CoCaCr4O8 (F-43m)

CoCaCr4O8 was derived from CoZnCr4O8 (R3m) by replacing Zn by Ca.

Method
VASP relaxed the cell in r2SCAN, with PBE PAW potentials (O, Ca_sv, Cr, Co), a 520 eV cutoff, Gaussian smearing of 0.02 eV. That geometry also served for the hybrid HSE06 (VASP). A copy was also relaxed with PBEsol (VASP).

Computing times, on virtual CPUs of a shared Intel Xeon server
Method | k-points | One run
r2SCAN (VASP) | 6×6×6 | not given
r2SCAN (GPAW) | 6×6×6 | 17 min on 8 CPUs
PBEsol (VASP) | 6×6×6 | not given
mBJ (VASP) | 6×6×6 | not given
HSE06 (VASP) | 3×3×3 | not given
One run is the wall time to compute the 14-atom cell from scratch, at fixed geometry with those k-points, plus any analysis of its bands, orbitals and charges, which differs between methods.

Bulk CoCaCr4O8 was computed with parallel spins. At its relaxed geometry under PBEsol, the lower of two antiparallel starts ends about 90 meV per magnetic atom lower, so the moment, gap and stability given are not the ground state's.

Structure
{"space_group": "F-43m (No. 216)", "abc_angstrom": [8.537, 8.537, 8.537], "angles": [90, 90, 90], "sites": [["O", "16e", 0.1055, 0.1055, 0.1055], ["O", "16e", 0.1363, 0.1363, 0.6363], ["Cr", "16e", 0.1242, 0.1242, 0.8758], ["Co", "4b", 0, 0, 0.5], ["Ca", "4c", 0.25, 0.25, 0.25]]}

Ca has 4 O at 2.14 Å; Cr has 6 O at 1.97 to 2.05 Å; Co has 4 O at 2.02 Å.

Properties
Property | r2SCAN | HSE06 | PBEsol
Band gap (eV) | 1.74 | 4.20 | 0.03
Formation energy (eV/atom) | −2.369 | n/a | −1.947
Spin moment per atom (μB) | 1.07 | 1.07 | 1.07
Volume per atom (Å³) | 11.11 | n/a | 10.89

In r2SCAN the valence edge is mainly Cr d; the conduction edge is mainly Co d.

Stability
At 0 K, the machine-learned potential PET-OMat-S finds no imaginary vibration at the zone centre.